Relaxed structures: Ba2ZrTiO6

A uniaxial stress strained Ba2ZrTiO6 along [001]. Positive strain is tensile. The atoms and the rest of the lattice relaxed, so that the only stress is the imposed one.

Ba2ZrTiO6 (P4/mmm), -0.5% uniaxial strain along [001], relaxed in PBEsol (Quantum ESPRESSO):
{"group": "P4/mmm", "cell": {"a": 4.1, "c": 8.079}, "sites": [["Ba", "2h", 0.5, 0.5, 0.2605], ["O", "2e", 0, 0.5, 0.5], ["O", "2f", 0, 0.5, 0], ["O", "2g", 0, 0, 0.2618], ["Ti", "1b", 0, 0, 0.5], ["Zr", "1a", 0, 0, 0]]}

Ba2ZrTiO6 (P4/mmm), -1% uniaxial strain along [001], relaxed in PBEsol (Quantum ESPRESSO):
{"group": "P4/mmm", "cell": {"a": 4.104, "c": 8.039}, "sites": [["Ba", "2h", 0.5, 0.5, 0.2603], ["O", "2e", 0, 0.5, 0.5], ["O", "2f", 0, 0.5, 0], ["O", "2g", 0, 0, 0.2617], ["Ti", "1b", 0, 0, 0.5], ["Zr", "1a", 0, 0, 0]]}

Ba2ZrTiO6 (P4/mmm), -1.5% uniaxial strain along [001], relaxed in PBEsol (Quantum ESPRESSO):
{"group": "P4/mmm", "cell": {"a": 4.109, "c": 7.998}, "sites": [["Ba", "2h", 0.5, 0.5, 0.2602], ["O", "2e", 0, 0.5, 0.5], ["O", "2f", 0, 0.5, 0], ["O", "2g", 0, 0, 0.2616], ["Ti", "1b", 0, 0, 0.5], ["Zr", "1a", 0, 0, 0]]}

Ba2ZrTiO6 (P4/mmm), -1.5% uniaxial strain along [001], other dimensions held, relaxed in PBEsol (Quantum ESPRESSO):
{"group": "P4/mmm", "cell": {"a": 4.095, "c": 7.998}, "sites": [["Ba", "2h", 0.5, 0.5, 0.2601], ["O", "2e", 0, 0.5, 0.5], ["O", "2f", 0, 0.5, 0], ["O", "2g", 0, 0, 0.2616], ["Ti", "1b", 0, 0, 0.5], ["Zr", "1a", 0, 0, 0]]}
